Relaxed structures from a DFT study of Zr on Ge's site in Ge (Fd-3m); neutral, Zr relaxed off the site

They can include metastable forms, forms that only their symmetry keeps from distorting, and reference structures, such as a clean host or a free molecule. Many lattices were held, and may come from another functional.

A supercell with the defect (63 Ge and 1 Zr atoms), relaxed in r2SCAN:
64
Lattice="0 0 11.3609 0 -11.3609 0 11.3609 0 0" pbc="T T T"
Ge 9.249 -2.114 0.646
Ge 6.387 -10.647 0.705
Ge 3.439 -7.923 0.695
Ge 9.162 -7.721 0.686
Ge 0.716 -4.976 0.705
Ge 6.361 -4.999 0.701
Ge 3.641 -2.198 0.686
Zr 0.148 -11.213 1.272
Ge 4.977 -9.211 2.126
Ge 10.634 -8.963 2.147
Ge 2.151 -6.385 2.126
Ge 7.784 -6.347 2.141
Ge 5.013 -3.576 2.142
Ge 10.675 -3.521 2.106
Ge 2.398 -0.726 2.147
Ge 7.842 -0.687 2.107
Ge 9.252 -10.589 3.531
Ge 9.244 -4.939 3.537
Ge 0.775 -2.111 3.53
Ge 6.422 -2.117 3.538
Ge 3.64 -10.625 3.618
Ge 6.389 -7.796 3.553
Ge 0.735 -7.721 3.618
Ge 3.566 -4.973 3.553
Ge 10.675 -0.688 4.941
Ge 2.133 -9.228 4.979
Ge 7.793 -9.219 4.987
Ge 4.961 -6.4 4.993
Ge 10.64 -6.348 4.997
Ge 2.144 -3.568 4.987
Ge 7.815 -3.547 4.965
Ge 5.013 -0.721 4.996
Ge 0.715 -10.647 6.395
Ge 6.361 -10.641 6.419
Ge 3.54 -7.82 6.423
Ge 9.227 -7.796 6.391
Ge 0.72 -4.999 6.418
Ge 6.391 -4.97 6.389
Ge 3.566 -2.134 6.391
Ge 9.243 -2.119 6.359
Ge 10.653 -9.213 7.804
Ge 7.786 -6.402 7.819
Ge 4.96 -3.574 7.819
Ge 10.638 -3.579 7.767
Ge 2.15 -0.709 7.805
Ge 7.782 -0.723 7.767
Ge 4.907 -9.261 7.873
Ge 2.1 -6.453 7.873
Ge 9.162 -10.629 9.141
Ge 0.733 -2.2 9.141
Ge 6.357 -7.822 9.241
Ge 3.539 -5.003 9.24
Ge 9.225 -4.973 9.214
Ge 6.387 -2.135 9.214
Ge 3.439 -10.639 9.342
Ge 0.722 -7.923 9.342
Ge 10.631 -0.73 10.385
Ge 7.803 -9.228 10.647
Ge 10.653 -6.384 10.631
Ge 2.134 -3.558 10.648
Ge 7.79 -3.57 10.638
Ge 4.977 -0.707 10.631
Ge 4.907 -6.452 10.679
Ge 1.836 -9.524 10.943

A supercell with the defect (215 Ge and 1 Zr atoms), relaxed in r2SCAN:
216
Lattice="0 0 17.0413 0 -17.0413 0 17.0413 0 0" pbc="T T T"
Ge 14.946 -2.097 0.648
Ge 6.385 -16.338 0.715
Ge 12.07 -16.322 0.699
Ge 3.44 -13.602 0.704
Ge 9.225 -13.49 0.707
Ge 14.831 -13.389 0.689
Ge 0.705 -10.657 0.715
Ge 6.356 -10.687 0.712
Ge 12.039 -10.618 0.703
Ge 3.552 -7.818 0.707
Ge 9.221 -7.821 0.704
Ge 14.913 -7.809 0.707
Ge 0.721 -4.973 0.699
Ge 6.424 -5.004 0.703
Ge 12.077 -4.966 0.702
Ge 3.654 -2.212 0.689
Ge 9.233 -2.13 0.707
Zr 0.177 -16.866 1.243
Ge 4.978 -14.893 2.133
Ge 10.647 -14.906 2.127
Ge 16.316 -14.628 2.145
Ge 2.147 -12.061 2.133
Ge 7.813 -12.065 2.134
Ge 13.435 -12.014 2.139
Ge 4.975 -9.227 2.134
Ge 10.639 -9.21 2.135
Ge 16.331 -9.227 2.13
Ge 2.134 -6.393 2.127
Ge 7.83 -6.401 2.135
Ge 13.501 -6.377 2.125
Ge 5.026 -3.605 2.139
Ge 10.663 -3.539 2.125
Ge 16.355 -3.522 2.107
Ge 2.412 -0.724 2.145
Ge 7.813 -0.709 2.13
Ge 13.518 -0.685 2.107
Ge 9.233 -16.329 3.549
Ge 14.946 -16.271 3.515
Ge 12.06 -13.481 3.548
Ge 0.713 -7.809 3.549
Ge 12.077 -7.797 3.546
Ge 3.562 -4.982 3.548
Ge 9.245 -4.966 3.546
Ge 14.926 -4.948 3.535
Ge 0.772 -2.097 3.515
Ge 12.095 -2.116 3.535
Ge 3.654 -16.311 3.63
Ge 6.401 -13.484 3.554
Ge 0.731 -13.389 3.63
Ge 3.559 -10.642 3.554
Ge 9.232 -10.644 3.552
Ge 14.908 -10.637 3.554
Ge 6.399 -7.811 3.552
Ge 6.405 -2.135 3.554
Ge 16.355 -0.685 4.943
Ge 2.138 -14.902 4.976
Ge 7.815 -14.908 4.976
Ge 13.495 -14.889 4.966
Ge 4.974 -12.066 4.974
Ge 10.645 -12.065 4.98
Ge 16.322 -12.014 5.026
Ge 2.132 -9.225 4.976
Ge 7.81 -9.23 4.979
Ge 13.489 -9.217 4.973
Ge 4.975 -6.395 4.98
Ge 10.656 -6.384 4.97
Ge 16.337 -6.377 4.961
Ge 7.823 -3.551 4.973
Ge 2.15 -3.545 4.966
Ge 13.5 -3.54 4.961
Ge 5.026 -0.718 5.026
Ge 10.663 -0.703 4.961
Ge 0.721 -16.322 6.392
Ge 6.424 -16.326 6.423
Ge 12.077 -16.324 6.385
Ge 3.558 -13.485 6.397
Ge 9.228 -13.487 6.398
Ge 14.914 -13.481 6.401
Ge 6.391 -10.652 6.399
Ge 0.717 -10.618 6.423
Ge 12.071 -10.644 6.39
Ge 3.556 -7.815 6.398
Ge 9.235 -7.808 6.389
Ge 14.916 -7.797 6.384
Ge 0.719 -4.966 6.385
Ge 6.399 -4.971 6.39
Ge 12.079 -4.964 6.382
Ge 3.562 -2.129 6.401
Ge 9.245 -2.127 6.384
Ge 14.926 -2.116 6.367
Ge 4.973 -14.909 7.82
Ge 10.647 -14.907 7.815
Ge 16.334 -14.906 7.815
Ge 2.131 -12.067 7.82
Ge 7.803 -12.073 7.824
Ge 13.482 -12.065 7.817
Ge 4.967 -9.237 7.824
Ge 10.648 -9.228 7.814
Ge 16.327 -9.21 7.822
Ge 2.133 -6.393 7.815
Ge 7.812 -6.392 7.814
Ge 13.491 -6.384 7.806
Ge 4.975 -3.558 7.817
Ge 10.656 -3.549 7.806
Ge 16.337 -3.539 7.798
Ge 2.134 -0.706 7.815
Ge 7.83 -0.713 7.822
Ge 13.501 -0.703 7.798
Ge 3.552 -16.329 9.236
Ge 9.221 -16.327 9.24
Ge 14.913 -16.329 9.228
Ge 0.713 -13.49 9.236
Ge 6.383 -13.492 9.248
Ge 12.064 -13.487 9.234
Ge 3.551 -10.66 9.248
Ge 9.228 -10.651 9.234
Ge 14.91 -10.644 9.229
Ge 0.716 -7.821 9.24
Ge 6.392 -7.815 9.234
Ge 12.072 -7.808 9.227
Ge 3.556 -4.979 9.234
Ge 9.235 -4.971 9.227
Ge 14.916 -4.966 9.216
Ge 0.713 -2.13 9.228
Ge 6.399 -2.133 9.229
Ge 12.077 -2.127 9.216
Ge 13.486 -14.908 10.646
Ge 16.328 -12.065 10.649
Ge 10.648 -6.392 10.65
Ge 16.327 -6.401 10.631
Ge 2.132 -3.554 10.646
Ge 13.489 -3.551 10.638
Ge 4.975 -0.712 10.649
Ge 10.639 -0.713 10.631
Ge 16.331 -0.709 10.648
Ge 2.125 -14.915 10.661
Ge 7.787 -14.917 10.675
Ge 4.955 -12.085 10.677
Ge 10.638 -12.073 10.658
Ge 2.123 -9.253 10.675
Ge 7.803 -9.237 10.658
Ge 13.483 -9.23 10.652
Ge 4.967 -6.402 10.658
Ge 7.81 -3.557 10.652
Ge 12.039 -16.326 12.037
Ge 0.717 -5.004 12.037
Ge 0.705 -16.338 12.076
Ge 6.356 -16.335 12.105
Ge 3.534 -13.508 12.103
Ge 9.214 -13.492 12.079
Ge 14.908 -13.484 12.061
Ge 0.708 -10.686 12.105
Ge 6.383 -10.66 12.079
Ge 12.062 -10.652 12.07
Ge 3.551 -7.829 12.079
Ge 9.228 -7.815 12.069
Ge 14.91 -7.811 12.063
Ge 6.391 -4.981 12.07
Ge 12.071 -4.971 12.062
Ge 3.559 -2.135 12.061
Ge 9.232 -2.133 12.063
Ge 14.908 -2.135 12.056
Ge 16.322 -3.605 13.435
Ge 13.435 -0.718 13.435
Ge 10.641 -14.909 13.488
Ge 16.328 -14.893 13.483
Ge 7.784 -12.085 13.506
Ge 13.487 -12.066 13.487
Ge 4.955 -9.256 13.506
Ge 10.638 -9.237 13.494
Ge 16.328 -9.227 13.486
Ge 2.131 -6.399 13.488
Ge 7.803 -6.402 13.494
Ge 13.482 -6.395 13.486
Ge 4.974 -3.553 13.487
Ge 10.645 -3.558 13.486
Ge 2.147 -0.712 13.483
Ge 7.813 -0.712 13.486
Ge 4.905 -14.944 13.557
Ge 2.096 -12.135 13.557
Ge 14.831 -16.311 14.808
Ge 0.731 -2.212 14.808
Ge 9.225 -16.329 14.909
Ge 6.358 -13.508 14.927
Ge 12.064 -13.485 14.904
Ge 3.534 -10.685 14.927
Ge 9.214 -10.66 14.911
Ge 14.908 -10.642 14.902
Ge 0.713 -7.818 14.909
Ge 6.383 -7.829 14.911
Ge 12.064 -7.815 14.905
Ge 3.558 -4.979 14.904
Ge 9.228 -4.979 14.905
Ge 14.914 -4.982 14.899
Ge 6.401 -2.135 14.902
Ge 12.06 -2.129 14.899
Ge 3.44 -16.326 15.021
Ge 0.716 -13.602 15.021
Ge 16.316 -0.724 16.049
Ge 7.8 -14.915 16.336
Ge 13.485 -14.902 16.324
Ge 10.641 -12.067 16.33
Ge 16.328 -12.061 16.314
Ge 7.787 -9.253 16.339
Ge 2.125 -9.24 16.336
Ge 13.486 -9.225 16.329
Ge 4.973 -6.399 16.33
Ge 10.647 -6.393 16.329
Ge 16.334 -6.393 16.328
Ge 2.138 -3.555 16.324
Ge 7.815 -3.554 16.329
Ge 13.495 -3.545 16.311
Ge 4.978 -0.712 16.314
Ge 10.647 -0.706 16.328
Ge 4.905 -12.135 16.365
Ge 1.847 -15.193 16.614

A supercell with the defect (63 Ge and 1 Zr atoms), relaxed in HSE06 with r2SCAN's correction to the forces for the k-mesh:
64
Lattice="0 0 11.3504 0 -11.3504 0 11.3504 0 0" pbc="T T T"
Ge 9.244 -2.108 0.645
Ge 6.38 -10.638 0.705
Ge 3.435 -7.916 0.693
Ge 9.153 -7.715 0.683
Ge 0.713 -4.971 0.705
Ge 6.357 -4.993 0.699
Ge 3.638 -2.198 0.681
Zr 0.148 -11.205 1.271
Ge 4.971 -9.199 2.125
Ge 10.623 -8.953 2.145
Ge 2.148 -6.377 2.125
Ge 7.777 -6.339 2.139
Ge 5.008 -3.57 2.139
Ge 10.663 -3.514 2.106
Ge 2.398 -0.721 2.141
Ge 7.834 -0.684 2.106
Ge 9.244 -10.576 3.526
Ge 6.385 -7.787 3.548
Ge 3.564 -4.967 3.547
Ge 9.236 -4.935 3.534
Ge 0.774 -2.106 3.524
Ge 6.418 -2.115 3.533
Ge 3.638 -10.612 3.615
Ge 0.736 -7.715 3.614
Ge 10.663 -0.685 4.935
Ge 2.129 -9.218 4.976
Ge 7.785 -9.207 4.984
Ge 4.955 -6.392 4.989
Ge 10.631 -6.34 4.992
Ge 2.142 -3.561 4.982
Ge 7.806 -3.541 4.962
Ge 5.009 -0.717 4.991
Ge 0.713 -10.638 6.389
Ge 6.356 -10.63 6.412
Ge 3.538 -7.813 6.415
Ge 9.221 -7.788 6.384
Ge 0.721 -4.993 6.411
Ge 6.386 -4.965 6.383
Ge 3.565 -2.13 6.383
Ge 9.236 -2.116 6.351
Ge 10.643 -9.2 7.799
Ge 7.779 -6.393 7.812
Ge 4.955 -3.567 7.812
Ge 10.629 -3.572 7.76
Ge 2.148 -0.705 7.798
Ge 7.777 -0.719 7.759
Ge 4.901 -9.249 7.867
Ge 2.098 -6.446 7.867
Ge 9.153 -10.615 9.132
Ge 0.736 -2.199 9.13
Ge 6.353 -7.813 9.23
Ge 3.538 -4.998 9.23
Ge 9.22 -4.968 9.204
Ge 6.385 -2.131 9.203
Ge 3.436 -10.627 9.333
Ge 0.725 -7.916 9.334
Ge 10.626 -0.723 10.372
Ge 7.792 -9.218 10.64
Ge 10.643 -6.378 10.621
Ge 2.129 -3.556 10.639
Ge 7.786 -3.563 10.627
Ge 4.972 -0.705 10.62
Ge 4.903 -6.445 10.67
Ge 1.833 -9.518 10.936

A supercell with the defect (63 Ge and 1 Zr atoms), relaxed in PBEsol with r2SCAN's correction to the forces for the k-mesh:
64
Lattice="0 0 11.4023 0 -11.4023 0 11.4023 0 0" pbc="T T T"
Ge 9.3 -2.104 0.634
Ge 6.413 -10.682 0.703
Ge 3.419 -7.985 0.685
Ge 9.199 -7.741 0.68
Ge 0.722 -4.991 0.703
Ge 6.378 -5.026 0.699
Ge 3.663 -2.205 0.68
Zr 0.074 -11.33 1.351
Ge 4.995 -9.234 2.127
Ge 10.714 -8.995 2.114
Ge 2.166 -6.405 2.127
Ge 10.721 -3.518 2.107
Ge 2.406 -0.687 2.114
Ge 7.883 -0.68 2.107
Ge 7.816 -6.365 2.153
Ge 5.035 -3.585 2.153
Ge 9.3 -10.613 3.527
Ge 9.285 -4.947 3.543
Ge 0.791 -2.104 3.527
Ge 6.457 -2.119 3.543
Ge 3.663 -10.658 3.629
Ge 6.416 -7.822 3.566
Ge 0.746 -7.741 3.629
Ge 3.582 -4.988 3.566
Ge 10.721 -0.68 4.945
Ge 2.143 -9.257 4.993
Ge 7.821 -9.252 5.006
Ge 4.979 -6.421 5.015
Ge 10.674 -6.365 5.012
Ge 2.148 -3.579 5.006
Ge 7.847 -3.554 4.981
Ge 5.035 -0.726 5.012
Ge 0.722 -10.682 6.415
Ge 6.378 -10.678 6.449
Ge 3.554 -7.85 6.449
Ge 9.261 -7.822 6.412
Ge 0.726 -5.026 6.449
Ge 6.42 -4.984 6.408
Ge 3.582 -2.143 6.412
Ge 9.285 -2.119 6.371
Ge 10.7 -9.234 7.832
Ge 7.812 -6.421 7.848
Ge 4.979 -3.588 7.848
Ge 10.674 -3.585 7.792
Ge 2.166 -0.7 7.832
Ge 7.816 -0.726 7.792
Ge 4.909 -9.296 7.919
Ge 2.104 -6.491 7.919
Ge 9.199 -10.658 9.165
Ge 9.261 -4.988 9.245
Ge 0.746 -2.205 9.165
Ge 6.416 -2.143 9.245
Ge 6.379 -7.85 9.273
Ge 3.554 -5.025 9.273
Ge 3.419 -10.664 9.409
Ge 0.74 -7.985 9.409
Ge 10.714 -0.687 10.422
Ge 7.835 -9.257 10.684
Ge 4.909 -6.491 10.723
Ge 10.7 -6.405 10.661
Ge 2.143 -3.566 10.684
Ge 7.821 -3.579 10.679
Ge 4.995 -0.7 10.661
Ge 1.76 -9.641 11.068
